TaWO4 (Pmn21)

This crystal was modelled from NbWO4 (Pmn21; itself made from NbO2 by substitution) by replacing Nb by Ta.

How was it computed?
VASP relaxed the cell in PBE, with PBE PAW potentials (O, Ta_pv, W_sv), a 520 eV cutoff, Gaussian smearing of 0.1 eV.

Computing times, on virtual CPUs of a shared server
Method | k-points | One run
PBE (VASP) | 12×3×7 | 2.5 min on 2 CPUs
r2SCAN (VASP) | 12×3×7 | 3.8 min on 4 CPUs
One run is the wall time to compute the 12-atom cell from scratch, at fixed geometry with those k-points, plus any analysis of its bands, orbitals and charges, which differs between methods.

The density of states is a broadened average over interpolated bands, and can be 20% or more from the value at the Fermi level itself.

Where are the atoms?
The crystal is orthorhombic (Pmn21). Its primitive cell in fractional coordinates:
a, b, c = 2.795, 10.014, 5.005 Å; α, β, γ = 90°, 90°, 90°
O 0.5 0.4836 0.2205
O 0 0.235 0.2826
O 0.5 0.2684 0.7848
O 0 0.5164 0.7205
O 0.5 0.9829 0.2146
O 0 0.7316 0.2848
O 0.5 0.765 0.7826
O 0 0.0171 0.7146
Ta 0.5 0.1265 0.4994
Ta 0 0.8735 0.9994
W 0 0.377 0.9981
W 0.5 0.623 0.4981

What does the calculation predict?
Formation energy (eV/atom): PBE gives −2.200
Volume per atom (Å³): PBE gives 11.67
Density of states within 0.4 eV of E_F (states/eV per atom): PBE gives 0.38

It has no band gap in PBE, and the states at the Fermi level are mainly W d and Ta d. The machine-learned potential PET-OMat-S has no result, as it relaxes the parent to another structure.